Mo2SSe2Te (Pm)

The starting structure is that of MoSe2 (P6_3/mmc), with 1/4 of the Se replaced by Te and 1/4 of the Se replaced by S in one ordered arrangement.

How was it computed?
r2SCAN+D3(BJ): meta-GGA DFT (VASP), gave the structure
G0W0@PBE: many-body GW (VASP), at the r2SCAN+D3(BJ) geometry
rev-vdW-DF2: plane-wave DFT (Quantum ESPRESSO), relaxed for itself

Computing times, on virtual CPUs of a shared Intel Xeon server
Method | k-points | One run
r2SCAN+D3(BJ) (VASP) | 5×8×2 | not given
r2SCAN+D3(BJ) (GPAW) | 5×8×2 | 5.3 min on 8 CPUs
rev-vdW-DF2 (Quantum ESPRESSO) | 5×8×2 | not given
r2SCAN (GPAW) | 5×8×2 | 5.3 min on 8 CPUs
HSE06@PBE (GPAW) | 3×5×1 | 2.2 min on 2 CPUs
G0W0@PBE (VASP) | 2×4×1 | not given
One run is the wall time to compute the 12-atom cell from scratch, at fixed geometry with those k-points, plus any analysis of its bands, orbitals and charges, which differs between methods.

The G0W0@PBE gap is rough, as its k-mesh is coarse. Spin-orbit coupling is left out of the properties listed below, though the crystal holds Te. The formation energy's elemental references include the S8 molecule.

Where are the atoms?
Monoclinic, Pm (No. 6), with a = 5.746 Å, b = 3.324 Å, c = 13.188 Å, β = 90.0°
S 1a (0.165, 0, 0.8715), 1b (0.666, 1/2, 0.8741)
Se 1b (0.334, 1/2, 0.1248), 1b (0.334, 1/2, 0.3764), 1b (0.666, 1/2, 0.6335), 1a (0.834, 0, 0.3738)
Mo 1a (0.171, 0, 0.2507), 1b (0.336, 1/2, 0.7604), 1b (0.664, 1/2, 0.2506), 1a (0.828, 0, 0.7602)
Te 1a (0.165, 0, 0.6166), 1a (0.835, 0, 0.1074)

What is known of its stability?
At 0 K, the machine-learned potential PET-OMat-S+D3(BJ) finds no imaginary vibration in a supercell of 24 atoms.

What does the calculation predict?
Method | Band gap (eV) | Formation energy (eV/atom) | Volume per atom (Å³) | Harmonic-mean electron mass (m_e)
r2SCAN+D3(BJ) | 0.73 | −0.691 | 20.99 | 0.776
G0W0@PBE | 0.98 | n/a | n/a | n/a
rev-vdW-DF2 | 0.60 | −0.632 | 21.11 | n/a

In r2SCAN+D3(BJ) the gap is indirect; the valence edge is mainly Mo d; the conduction edge is mainly Mo d.